Tetragonal LuZr3 from first principles

This crystal was derived from YZr3 (P4/mmm) by replacing Y by Lu.

Our DFT code relaxed the cell in r2SCAN, with our DFT code's soft PAW datasets, plane waves to 500 eV, Gaussian smearing of 0.1 eV. A copy was also relaxed with the hybrid HSE06 (our DFT code).

Computing times, on virtual CPUs of a shared AMD EPYC server
Method | k-points | One run
r2SCAN (our DFT code) | 12×12×4 | 37 s on 1 CPU
r2SCAN-L (VASP) | 12×12×4 | not given
r2SCAN+SOC (our DFT code) | 12×12×4 | 89 s on 1 CPU
HSE06 (our DFT code) | 10×10×3 | 28 s on 4 CPUs
One run is the wall time to compute the 4-atom cell from scratch, at fixed geometry with those k-points, plus any analysis of its bands, orbitals and charges, which differs between methods.

The plasma energy is the unscreened one, from the bands' slopes on the Fermi surface, which was sampled on a fine grid of its own, and not on the k-mesh. It is not the plasmon's energy, which is shifted by transitions between bands. Among metals that have been measured, Drude fits to optical data mostly come within 10% of such values for simple and noble metals. They are up to about 40% lower for transition metals and their compounds, and lower still for strongly correlated ones. The mean over directions is a root mean square. The product ρλ of resistivity and mean free path follows from the Fermi surface alone, which was sampled on a fine grid of its own, and not on the k-mesh. It assumes one mean free path λ for all electrons, and gives neither ρ nor λ by itself. The smaller it is, the less resistivity a thin film's or wire's surfaces add. As a guide to real films it is rough: among metals that have been measured, fits to resistivity against thickness match it for some, and are larger for most, at times tenfold. The mean over directions is a harmonic one. HSE06 tends to make a metal's bands too wide and its moments too large, so a GGA is often nearer to measurement.

Tetragonal, P4/mmm (No. 123), with a = 3.188 Å, c = 9.718 Å
Lu 1a (0, 0, 0)
Zr 1b (0, 0, 1/2), 2h (1/2, 1/2, 0.268)

Property | r2SCAN | HSE06
Formation energy (eV/atom) | 0.078 | 0.110
Volume per atom (Å³) | 24.69 | 25.08
Drude plasma energy (mean over directions), in eV | 4.01 | n/a
Resistivity times mean free path, ρλ (mean over directions), in 10⁻¹⁶ Ω m² | 11.5 | n/a

It has no band gap in r2SCAN, and the states at the Fermi level are mainly Zr d. It has none in HSE06 either.

At 0 K, r2SCAN finds no imaginary vibration at the zone centre, though PBEsol in our DFT code finds an imaginary vibration in a supercell of 128 atoms, which may only come from too few k-points. In r2SCAN it is unstable against its elements.